Relaxed structures: SnGe9

In SnGe9, every Sn atom was replaced by Si or Pb. Each began in the structure of SnGe9, and the atoms and the lattice relaxed within its symmetry.

PbGe9 (Cm), relaxed in PBEsol (VASP):
{"group": "Cm", "cell": {"a": 13.659, "b": 4.107, "c": 10.105, "beta": 119.25}, "sites": [["Ge", "2a", 0.0044, 0, 0.2722], ["Ge", "2a", 0.0969, 0.5, 0.6539], ["Ge", "2a", 0.1036, 0.5, 0.4126], ["Ge", "2a", 0.196, 0, 0.7963], ["Ge", "2a", 0.2158, 0, 0.0534], ["Ge", "2a", 0.2965, 0.5, 0.4444], ["Ge", "2a", 0.3045, 0.5, 0.2039], ["Ge", "2a", 0.3851, 0, 0.8238], ["Ge", "2a", 0.3955, 0, 0.5876], ["Pb", "2a", 0.0017, 0, 0.002]]}
